Relaxed structures: Ti2TaWCo8

Biaxial strain was applied to Ti2TaWCo8 in the (0001) plane. Positive strain is tensile. The atoms and the rest of the lattice relaxed, so that the only stress is the imposed one.

Ti2TaWCo8 (R3m), -1% biaxial strain in the (0001) plane, spin-polarized, relaxed in PBE (VASP):
{"group": "R3m", "cell": {"a": 4.654, "c": 23.196}, "sites": [["Co", "3a", 0, 0, 0.312], ["Co", "3a", 0, 0, 0.8123], ["Co", "9b", 0.0012, 0.5006, 0.5621], ["Co", "9b", 0.1669, 0.3338, 0.3959], ["Ta", "3a", 0, 0, 0.0038], ["Ti", "3a", 0, 0, 0.4968], ["Ti", "3a", 0, 0, 0.6223], ["W", "3a", 0, 0, 0.1287]]}

Ti2TaWCo8 (R3m), +1% biaxial strain in the (0001) plane, spin-polarized, relaxed in PBE (VASP):
{"group": "R3m", "cell": {"a": 4.748, "c": 22.889}, "sites": [["Co", "3a", 0, 0, 0.1877], ["Co", "3a", 0, 0, 0.6881], ["Co", "9b", 0.0005, 0.5003, 0.9376], ["Co", "9b", 0.1672, 0.3343, 0.7713], ["Ta", "3a", 0, 0, 0.9964], ["Ti", "3a", 0, 0, 0.3764], ["Ti", "3a", 0, 0, 0.5036], ["W", "3a", 0, 0, 0.8712]]}

Ti2TaWCo8 (R3m), +2% biaxial strain in the (0001) plane, spin-polarized, relaxed in PBE (VASP):
{"group": "R3m", "cell": {"a": 4.795, "c": 22.735}, "sites": [["Co", "3a", 0, 0, 0.1876], ["Co", "3a", 0, 0, 0.6882], ["Co", "9b", 0.0006, 0.5003, 0.9377], ["Co", "9b", 0.1671, 0.3343, 0.7713], ["Ta", "3a", 0, 0, 0.9966], ["Ti", "3a", 0, 0, 0.3757], ["Ti", "3a", 0, 0, 0.5038], ["W", "3a", 0, 0, 0.8712]]}

Ti2TaWCo8 (R3m), +2% biaxial strain in the (0001) plane, other dimensions held, spin-polarized, relaxed in PBE (VASP):
{"group": "R3m", "cell": {"a": 4.795, "c": 23.04}, "sites": [["Co", "3a", 0, 0, 0.1877], ["Co", "3a", 0, 0, 0.6882], ["Co", "9b", 0.0007, 0.5004, 0.9377], ["Co", "9b", 0.1672, 0.3344, 0.7714], ["Ta", "3a", 0, 0, 0.9958], ["Ti", "3a", 0, 0, 0.3762], ["Ti", "3a", 0, 0, 0.5041], ["W", "3a", 0, 0, 0.8707]]}
